Sm2Fe3Ge (P63/mmc)

The starting structure is that of Sc2Co3Si (P63/mmc), with Sc replaced by Sm, Co replaced by Fe, and Si replaced by Ge.

VASP relaxed the atoms and the lattice in PBE, with PBE PAW potentials (Fe_pv, Ge_d, Sm_3), a 520 eV cutoff, Gaussian smearing of 0.1 eV and 6×6×2 k-points along the computed cell's own vectors. The spins are collinear and spin–orbit coupling is left out, so no moment has an orbital part. An atom's moment is the part within a sphere round it, so the atoms' moments needn't add up to the cell's. In a test, such moments on V to Ni lay typically 0.2 to 0.4 μB from measured ordered moments. In a test, a search of spin orders like the one below ended with antiparallel spins for three in four known antiferromagnets, and with parallel ones for seven in eight ferromagnets.

Computing times, on virtual CPUs of a shared server
Method | k-points | Work | Runs | Total CPU time
PBE (VASP) | 6×6×2 | 1 cell of 24 atoms, relaxed | 8 | 5.6 h
A total includes any relaxation, mostly from another method's geometry, and further runs for band edges, spin states, other properties or references, whose cells and meshes can differ.

The 4f electrons of Sm are frozen in the core, as in Sm³⁺, so no computed moment includes theirs. By Hund's rules the free ion has 0.71 μB, from spin and orbit together, and a crystal's field can lower that. The PBE formation energy is against the pure elements, each relaxed by the same method, and has no fitted corrections. In a test on known compounds, such values lay typically 0.05 eV per atom from measured enthalpies, and over 0.18 in one case of ten. It doesn't show whether the crystal is stable against other compounds.

Property | Method and value
Net spin moment of the 24-atom cell, without the 4f electrons of Sm | PBE gives 0.00 μB
Formation energy | PBE gives −0.198 eV/atom
Volume | PBE gives 17.29 Å³ per atom

In PBE the state given has antiparallel spins that cancel, and no gap or one of under 0.1 eV. Its spins started with sizes of 3 μB on Fe. The cell was doubled to hold this order. The crystal was first relaxed from a start with parallel spins, and two other patterns of signs were then tried at that geometry. The lower lay 14 meV per atom of Fe below the first state, so it was relaxed in its turn and is the one given. The first had parallel spins, with a net moment of 20.02 μB for this cell. An order that wasn't tried may lie lower. The relaxation kept the symmetry of the atoms and their starting spins. Any distortions of under 0.02 Å were then averaged out.

The crystal is hexagonal (P63/mmc). Its 24-atom cell in fractional coordinates:
a, b, c = 5.274, 5.274, 17.22 Å; α, β, γ = 90°, 90°, 120°
Fe 0.8281 0.1719 0.375
Fe 0.6563 0.8281 0.125
Fe 0.1719 0.8281 0.125
Fe 0.8281 0.6563 0.375
Fe 0.1719 0.3437 0.125
Fe 0.3437 0.1719 0.375
Fe 0.8281 0.1719 0.875
Fe 0.6563 0.8281 0.625
Fe 0.1719 0.8281 0.625
Fe 0.8281 0.6563 0.875
Fe 0.1719 0.3437 0.625
Fe 0.3437 0.1719 0.875
Ge 0 0 0.25
Ge 0 0 0
Ge 0 0 0.75
Ge 0 0 0.5
Sm 0.3333 0.6667 0.2823
Sm 0.6667 0.3333 0.2177
Sm 0.6667 0.3333 0.0323
Sm 0.3333 0.6667 0.4677
Sm 0.3333 0.6667 0.7823
Sm 0.6667 0.3333 0.7177
Sm 0.6667 0.3333 0.5323
Sm 0.3333 0.6667 0.9677

Spin moments in μB, without the 4f electrons of Sm, in the same order of atoms:
PBE: 2.03 2.03 2.03 2.03 2.03 2.03 −2.03 −2.03 −2.03 −2.03 −2.03 −2.03 −0.04 0.00 0.04 0.00 −0.26 −0.26 −0.10 −0.10 0.26 0.26 0.10 0.10